Sn2Si5C (I-4)

Sn2Si5C was modelled from Ge2Si5C (I-4; itself made from Si by substitution) by replacing Ge by Sn.

Method
We optimised the atoms and lattice with plane-wave r2SCAN in VASP, keeping the symmetry. We then ran PBEsol+D3(BJ)+SOC (GPAW) on the result. For comparison we relaxed it with the hybrid HSE06 (VASP) and PBEsol (VASP).

Computing times, on virtual CPUs of a shared Intel Xeon server
Method | k-points | One run
r2SCAN (VASP) | 6×6×6 | not given
r2SCAN (GPAW) | 6×6×6 | 3.3 min on 4 CPUs
PBEsol (VASP) | 6×6×6 | not given
PBEsol+D3(BJ)+SOC (GPAW) | 6×6×6 | 3.1 min on 2 CPUs
PBE0 (VASP) | 3×3×3 | not given
HSE06 (VASP) | 3×3×3 | not given
One run is the wall time to compute the 8-atom cell from scratch, at fixed geometry with those k-points, plus any analysis of its bands, orbitals and charges, which differs between methods. Semilocal runs correct the energies, forces and stresses of PBE0 (VASP) and HSE06 (VASP) for a coarse k-mesh, and a single run's time leaves them out.

The formation energy's elemental references include diamond-cubic C. The HSE06 k-mesh is coarse, which can put its gap about 0.05 eV off.

Structure
Tetragonal, I-4 (No. 82), with a = 5.483 Å, c = 10.565 Å
C 2a (0, 0, 0)
Si 8g (0.319, 0.287, 0.3866), 2d (1/2, 0, 1/4)
Sn 2b (0, 0, 1/2), 2c (0, 1/2, 1/4)

Stability
At 0 K, PBEsol finds no imaginary vibration at the zone centre. In r2SCAN it is unstable against its elements.

Properties
Band gap (eV): r2SCAN gives 0.52, HSE06 gives 0.88, PBEsol gives 0.22, PBEsol+D3(BJ)+SOC gives 0.17
Formation energy (eV/atom): r2SCAN gives 0.206, HSE06 gives 0.216, PBEsol gives 0.181
Volume per atom (Å³): r2SCAN gives 19.85, HSE06 gives 19.69, PBEsol gives 19.68
Bulk modulus (GPa): r2SCAN gives 95, PBEsol gives 93
Harmonic-mean electron mass (m_e): r2SCAN gives 0.247, HSE06 gives 0.238
Harmonic-mean hole mass (m_e): r2SCAN gives 0.30

In r2SCAN the gap is nearly direct; the valence edge is mainly Si p and Sn p; the conduction edge is mainly Sn s and Si p. PBE0 typically makes a semiconductor's gap 0.5 eV too wide. The hybrid PBE0 in the program VASP disagrees on the band gap, giving 1.50 eV.